Relaxed structures: Cs2AuTlI6

Hydrostatic pressure was applied to Cs2AuTlI6. The atoms and the lattice relaxed at each pressure.

Cs2AuTlI6 (P4/mmm), unstable to distortion according to a learned potential, relaxed in PBE (GPAW):
{"group": "P4/mmm", "cell": {"a": 6.146, "c": 12.016}, "sites": [["Au", "1b", 0, 0, 0.5], ["Cs", "2h", 0.5, 0.5, 0.2652], ["I", "2e", 0, 0.5, 0.5], ["I", "2f", 0, 0.5, 0], ["I", "2g", 0, 0, 0.2701], ["Tl", "1a", 0, 0, 0]]}

Cs2AuTlI6 (P4/mmm), unstable to distortion according to a learned potential, relaxed in LDA (VASP):
{"group": "P4/mmm", "cell": {"a": 5.854, "c": 11.532}, "sites": [["Au", "1b", 0, 0, 0.5], ["Cs", "2h", 0.5, 0.5, 0.2648], ["I", "2e", 0, 0.5, 0.5], ["I", "2f", 0, 0.5, 0], ["I", "2g", 0, 0, 0.2643], ["Tl", "1a", 0, 0, 0]]}

Cs2AuTlI6 (P4/mmm), unstable to distortion according to a learned potential, relaxed in PBEsol (SIESTA):
{"group": "P4/mmm", "cell": {"a": 5.91, "c": 11.695}, "sites": [["Au", "1b", 0, 0, 0.5], ["Cs", "2h", 0.5, 0.5, 0.2666], ["I", "2e", 0, 0.5, 0.5], ["I", "2f", 0, 0.5, 0], ["I", "2g", 0, 0, 0.2628], ["Tl", "1a", 0, 0, 0]]}

Cs2AuTlI6 (P4/mmm), at 2 GPa, relaxed in r2SCAN (VASP):
{"group": "P4/mmm", "cell": {"a": 5.884, "c": 11.564}, "sites": [["Au", "1b", 0, 0, 0.5], ["Cs", "2h", 0.5, 0.5, 0.2602], ["I", "2e", 0, 0.5, 0.5], ["I", "2f", 0, 0.5, 0], ["I", "2g", 0, 0, 0.2621], ["Tl", "1a", 0, 0, 0]]}

Cs2AuTlI6 (P4/mmm), at 2 GPa, relaxed in PBE (GPAW):
{"group": "P4/mmm", "cell": {"a": 5.925, "c": 11.669}, "sites": [["Au", "1b", 0, 0, 0.5], ["Cs", "2h", 0.5, 0.5, 0.2613], ["I", "2e", 0, 0.5, 0.5], ["I", "2f", 0, 0.5, 0], ["I", "2g", 0, 0, 0.2614], ["Tl", "1a", 0, 0, 0]]}

Cs2AuTlI6 (P4/mmm), at 2 GPa, relaxed in LDA (VASP):
{"group": "P4/mmm", "cell": {"a": 5.723, "c": 11.313}, "sites": [["Au", "1b", 0, 0, 0.5], ["Cs", "2h", 0.5, 0.5, 0.2616], ["I", "2e", 0, 0.5, 0.5], ["I", "2f", 0, 0.5, 0], ["I", "2g", 0, 0, 0.2609], ["Tl", "1a", 0, 0, 0]]}

Cs2AuTlI6 (P4/mmm), at 2 GPa, relaxed in PBEsol (SIESTA):
{"group": "P4/mmm", "cell": {"a": 5.779, "c": 11.461}, "sites": [["Au", "1b", 0, 0, 0.5], ["Cs", "2h", 0.5, 0.5, 0.2627], ["I", "2e", 0, 0.5, 0.5], ["I", "2f", 0, 0.5, 0], ["I", "2g", 0, 0, 0.2597], ["Tl", "1a", 0, 0, 0]]}

Cs2AuTlI6 (P4/mmm), at 4 GPa, relaxed in r2SCAN (VASP):
{"group": "P4/mmm", "cell": {"a": 5.764, "c": 11.382}, "sites": [["Au", "1b", 0, 0, 0.5], ["Cs", "2h", 0.5, 0.5, 0.2589], ["I", "2e", 0, 0.5, 0.5], ["I", "2f", 0, 0.5, 0], ["I", "2g", 0, 0, 0.2597], ["Tl", "1a", 0, 0, 0]]}

Cs2AuTlI6 (P4/mmm), at 4 GPa, relaxed in PBE (GPAW):
{"group": "P4/mmm", "cell": {"a": 5.794, "c": 11.463}, "sites": [["Au", "1b", 0, 0, 0.5], ["Cs", "2h", 0.5, 0.5, 0.2597], ["I", "2e", 0, 0.5, 0.5], ["I", "2f", 0, 0.5, 0], ["I", "2g", 0, 0, 0.2588], ["Tl", "1a", 0, 0, 0]]}

Cs2AuTlI6 (P4/mmm), at 4 GPa, relaxed in LDA (VASP):
{"group": "P4/mmm", "cell": {"a": 5.628, "c": 11.153}, "sites": [["Au", "1b", 0, 0, 0.5], ["Cs", "2h", 0.5, 0.5, 0.2601], ["I", "2e", 0, 0.5, 0.5], ["I", "2f", 0, 0.5, 0], ["I", "2g", 0, 0, 0.2594], ["Tl", "1a", 0, 0, 0]]}

Cs2AuTlI6 (P4/mmm), at 4 GPa, relaxed in PBEsol (SIESTA):
{"group": "P4/mmm", "cell": {"a": 5.683, "c": 11.289}, "sites": [["Au", "1b", 0, 0, 0.5], ["Cs", "2h", 0.5, 0.5, 0.2605], ["I", "2e", 0, 0.5, 0.5], ["I", "2f", 0, 0.5, 0], ["I", "2g", 0, 0, 0.2583], ["Tl", "1a", 0, 0, 0]]}

Cs2AuTlI6 (P4/mmm), at 8 GPa, relaxed in r2SCAN (VASP):
{"group": "P4/mmm", "cell": {"a": 5.6, "c": 11.11}, "sites": [["Au", "1b", 0, 0, 0.5], ["Cs", "2h", 0.5, 0.5, 0.2576], ["I", "2e", 0, 0.5, 0.5], ["I", "2f", 0, 0.5, 0], ["I", "2g", 0, 0, 0.2576], ["Tl", "1a", 0, 0, 0]]}

Cs2AuTlI6 (P4/mmm), at 8 GPa, relaxed in PBE (GPAW):
{"group": "P4/mmm", "cell": {"a": 5.62, "c": 11.165}, "sites": [["Au", "1b", 0, 0, 0.5], ["Cs", "2h", 0.5, 0.5, 0.2581], ["I", "2e", 0, 0.5, 0.5], ["I", "2f", 0, 0.5, 0], ["I", "2g", 0, 0, 0.2567], ["Tl", "1a", 0, 0, 0]]}

Cs2AuTlI6 (P4/mmm), at 8 GPa, relaxed in LDA (VASP):
{"group": "P4/mmm", "cell": {"a": 5.489, "c": 10.911}, "sites": [["Au", "1b", 0, 0, 0.5], ["Cs", "2h", 0.5, 0.5, 0.2583], ["I", "2e", 0, 0.5, 0.5], ["I", "2f", 0, 0.5, 0], ["I", "2g", 0, 0, 0.2577], ["Tl", "1a", 0, 0, 0]]}

Cs2AuTlI6 (P4/mmm), at 8 GPa, relaxed in PBEsol (SIESTA):
{"group": "P4/mmm", "cell": {"a": 5.543, "c": 11.033}, "sites": [["Au", "1b", 0, 0, 0.5], ["Cs", "2h", 0.5, 0.5, 0.2582], ["I", "2e", 0, 0.5, 0.5], ["I", "2f", 0, 0.5, 0], ["I", "2g", 0, 0, 0.2567], ["Tl", "1a", 0, 0, 0]]}
